Relaxed structures: CuGaCr4S8

One point defect at a time was put into CuGaCr4S8: Cu-on-S antisite (next to 3 Cr and 1 Cu); Cu interstitial. The perfect cell has 28 atoms. Its lattice was held, and the atoms relaxed.

A neutral Cu-on-S antisite (next to 3 Cr and 1 Cu) in CuGaCr4S8 (F-43m), 28-atom cell, spin-polarized, not the ground state, relaxed in r2SCAN:
28
Lattice="-4.9757 0 -4.9757 -4.9757 0 4.9757 0 9.9514 0" pbc="T T T"
Cu -4.716 9.703 -4.716
S -3.84 6.142 -3.84
Cr -3.718 3.723 -3.718
S -3.645 1.354 -3.645
Ga -2.504 7.469 -2.504
Cr -3.725 1.329 -1.29
S -3.671 3.677 -1.345
Cr -1.325 3.73 -1.325
S -6.315 6.308 -1.339
Cr -6.253 8.69 -1.277
S -6.148 1.174 -1.172
Cu -1.161 1.177 -1.161
S -1.174 6.137 -1.174
S -3.804 8.834 -1.166
Cu -4.992 4.992 -0.017
S -3.826 1.175 1.149
S -1.179 3.802 1.115
S -6.142 8.834 1.172
Cr -6.265 1.329 1.25
S -6.321 3.677 1.305
Cr -1.303 6.246 1.26
S -3.672 6.308 1.303
S -1.343 8.624 1.323
Cr -3.717 8.684 1.259
Ga -2.5 2.503 2.475
S -3.653 8.624 3.632
Cr -3.715 6.246 3.673
S -3.861 3.802 3.797

A neutral Cu-on-S antisite (next to 3 Cr and 1 Cu) in CuGaCr4S8 (F-43m), 28-atom cell, spin-polarized, not the ground state, relaxed in PBEsol:
28
Lattice="-4.9084 0 -4.9084 -4.9084 0 4.9084 0 9.8169 0" pbc="T T T"
Cu -4.658 9.574 -4.658
S -3.806 6.041 -3.806
Cr -3.668 3.679 -3.668
S -3.59 1.342 -3.59
Ga -2.47 7.362 -2.47
Cr -3.666 1.32 -1.275
S -3.626 3.628 -1.326
Cr -1.315 3.656 -1.315
S -6.232 6.226 -1.323
Cr -6.159 8.576 -1.25
Cu -1.162 1.156 -1.162
S -6.022 1.146 -1.113
S -1.146 6.014 -1.146
S -3.763 8.739 -1.137
Cu -4.927 4.93 -0.019
S -3.787 1.152 1.121
S -1.146 3.763 1.078
S -6.046 8.739 1.145
Cr -6.183 1.32 1.242
Cr -1.286 6.154 1.239
Cr -3.672 8.571 1.236
S -6.235 3.628 1.282
S -3.624 6.226 1.284
S -1.334 8.502 1.314
Ga -2.457 2.477 2.451
Cr -3.669 6.154 3.623
S -3.595 8.502 3.574
S -3.831 3.763 3.762

A neutral Cu interstitial in CuGaCr4S8 (F-43m), 28-atom cell, spin-polarized, not the ground state, relaxed in r2SCAN:
29
Lattice="-4.9757 0 -4.9757 -4.9757 0 4.9757 0 9.9514 0" pbc="T T T"
Cr -6.186 6.38 -3.665
S -3.76 3.615 -1.434
Cr -3.695 1.263 -1.325
Cr -8.681 6.303 -1.264
S -6.335 6.379 -1.341
Cr -6.268 8.736 -1.301
S -6.129 1.18 -1.189
S -3.827 8.817 -1.182
Cu -5.234 5.01 -0.038
Cu -2.873 5.012 -0.036
S -3.827 1.207 1.109
S -1.172 3.842 1.12
S -8.783 6.173 1.149
S -6.129 8.844 1.117
Cr -6.268 1.288 1.229
Cr -8.681 3.72 1.192
S -8.64 1.346 1.275
S -6.335 3.645 1.269
S -1.325 8.713 1.304
Cr -3.695 8.761 1.253
S -3.76 6.409 1.361
Ga -7.454 7.537 2.445
Ga -2.478 2.487 2.459
S -6.3 1.311 3.599
Cr -6.186 3.644 3.592
S -3.664 8.678 3.629
S -3.807 3.851 3.755
S -6.148 6.182 3.783
Cu -4.977 0.036 4.939

A neutral Cu interstitial in CuGaCr4S8 (F-43m), 28-atom cell, spin-polarized, not the ground state, relaxed in PBEsol:
29
Lattice="-4.9084 0 -4.9084 -4.9084 0 4.9084 0 9.8169 0" pbc="T T T"
Cr -6.101 6.285 -3.624
S -3.73 3.561 -1.42
Cr -3.645 1.246 -1.306
S -6.255 6.295 -1.335
Cr -6.181 8.617 -1.285
S -6.031 1.149 -1.156
Cr -8.566 6.215 -1.245
S -3.79 8.711 -1.15
Cu -5.158 4.944 -0.036
Cu -2.816 4.944 -0.036
S -3.79 1.177 1.078
S -1.127 3.798 1.098
S -8.681 6.072 1.119
S -6.031 8.74 1.085
Cr -6.181 1.272 1.213
Cr -8.566 3.673 1.173
Cr -3.645 8.643 1.235
S -8.52 1.329 1.259
S -6.255 3.594 1.264
S -3.73 6.328 1.348
S -1.309 8.585 1.286
Ga -2.444 2.453 2.426
Ga -7.352 7.436 2.411
S -6.217 1.303 3.551
Cr -6.101 3.603 3.552
S -3.612 8.559 3.578
S -3.773 3.816 3.718
S -6.035 6.091 3.739
Cu -4.913 0.035 4.873
